Relaxed structures: Fe5CoAl6

In Fe5CoAl6, a fraction x of the Fe atoms was replaced by Ru. Every composition used one cell of 12 atoms with 5 of these sites, and the atoms and the lattice relaxed.

Fe5CoAl6 (Cmmm), spin-polarized, relaxed in PBEsol:
{"group": "Cmmm", "cell": {"a": 4.02, "b": 12.058, "c": 5.675}, "sites": [["Al", "4l", 0, 0.5, 0.2513], ["Al", "8n", 0, 0.1657, 0.2513], ["Co", "2d", 0, 0, 0.5], ["Fe", "2a", 0, 0, 0], ["Fe", "4i", 0, 0.3326, 0], ["Fe", "4j", 0, 0.3321, 0.5]]}

Fe4RuCoAl6 (Cmmm), spin-polarized, relaxed in PBEsol:
{"group": "Cmmm", "cell": {"a": 4.051, "b": 12.16, "c": 5.754}, "sites": [["Al", "4l", 0, 0.5, 0.2584], ["Al", "8n", 0, 0.167, 0.2584], ["Co", "2d", 0, 0, 0.5], ["Fe", "4i", 0, 0.3284, 0], ["Fe", "4j", 0, 0.3325, 0.5], ["Ru", "2a", 0, 0, 0]]}

Fe2Ru3CoAl6 (Amm2), spin-polarized, relaxed in PBEsol:
{"group": "Amm2", "cell": {"a": 5.827, "b": 4.128, "c": 12.395}, "sites": [["Al", "4c", 0.2555, 0, 0.1665], ["Al", "4c", 0.2578, 0, 0.8366], ["Al", "4c", 0.2579, 0, 0.497], ["Co", "2b", 0.5, 0, 0.9998], ["Fe", "2a", 0, 0, 0.6668], ["Fe", "2b", 0.5, 0, 0.3329], ["Ru", "2a", 0, 0, 0.0041], ["Ru", "2a", 0, 0, 0.3294], ["Ru", "2b", 0.5, 0, 0.6668]]}
